Relaxed structures: PbGe2SeTe2

In PbGe2SeTe2, every Ge atom was replaced by Cd or Hg. Each began in the structure of PbGe2SeTe2, and the atoms and the lattice relaxed within its symmetry.

PbGe2SeTe2 (I4/mmm), unstable to distortion according to a learned potential, relaxed in LDA (CP2K):
{"group": "I4/mmm", "cell": {"a": 4.193, "c": 17.782}, "sites": [["Ge", "4e", 0, 0, 0.3384], ["Pb", "2a", 0, 0, 0], ["Se", "2b", 0, 0, 0.5], ["Te", "4e", 0, 0, 0.1745]]}

PbCd2SeTe2 (I4/mmm), unstable to distortion according to a learned potential, relaxed in PBEsol (our DFT code):
{"group": "I4/mmm", "cell": {"a": 4.261, "c": 18.075}, "sites": [["Cd", "4e", 0, 0, 0.3413], ["Pb", "2a", 0, 0, 0], ["Se", "2b", 0, 0, 0.5], ["Te", "4e", 0, 0, 0.1729]]}

PbCd2SeTe2 (I4/mmm), unstable to distortion according to a learned potential, relaxed in LDA (CP2K):
{"group": "I4/mmm", "cell": {"a": 4.219, "c": 17.97}, "sites": [["Cd", "4e", 0, 0, 0.3416], ["Pb", "2a", 0, 0, 0], ["Se", "2b", 0, 0, 0.5], ["Te", "4e", 0, 0, 0.1718]]}

PbHg2SeTe2 (I4/mmm), unstable to distortion according to a learned potential, relaxed in PBEsol (our DFT code):
{"group": "I4/mmm", "cell": {"a": 4.233, "c": 18.413}, "sites": [["Hg", "4e", 0, 0, 0.3412], ["Pb", "2a", 0, 0, 0], ["Se", "2b", 0, 0, 0.5], ["Te", "4e", 0, 0, 0.1708]]}

PbHg2SeTe2 (I4/mmm), unstable to distortion according to a learned potential, relaxed in LDA (CP2K):
{"group": "I4/mmm", "cell": {"a": 4.202, "c": 18.209}, "sites": [["Hg", "4e", 0, 0, 0.3415], ["Pb", "2a", 0, 0, 0], ["Se", "2b", 0, 0, 0.5], ["Te", "4e", 0, 0, 0.1703]]}

PbCd2SeTe2 (I4/mmm), held on the lattice of PbGe2SeTe2, relaxed in r2SCAN (our DFT code):
{"group": "I4/mmm", "cell": {"a": 4.279, "c": 18.211}, "sites": [["Cd", "4e", 0, 0, 0.3409], ["Pb", "2a", 0, 0, 0], ["Se", "2b", 0, 0, 0.5], ["Te", "4e", 0, 0, 0.1725]]}

PbCd2SeTe2 (I4/mmm), held on the lattice of PbGe2SeTe2, relaxed in PBEsol (our DFT code):
{"group": "I4/mmm", "cell": {"a": 4.227, "c": 17.945}, "sites": [["Cd", "4e", 0, 0, 0.3415], ["Pb", "2a", 0, 0, 0], ["Se", "2b", 0, 0, 0.5], ["Te", "4e", 0, 0, 0.173]]}

PbCd2SeTe2 (I4/mmm), held on the lattice of PbGe2SeTe2, relaxed in LDA (CP2K):
{"group": "I4/mmm", "cell": {"a": 4.194, "c": 17.792}, "sites": [["Cd", "4e", 0, 0, 0.3415], ["Pb", "2a", 0, 0, 0], ["Se", "2b", 0, 0, 0.5], ["Te", "4e", 0, 0, 0.1721]]}
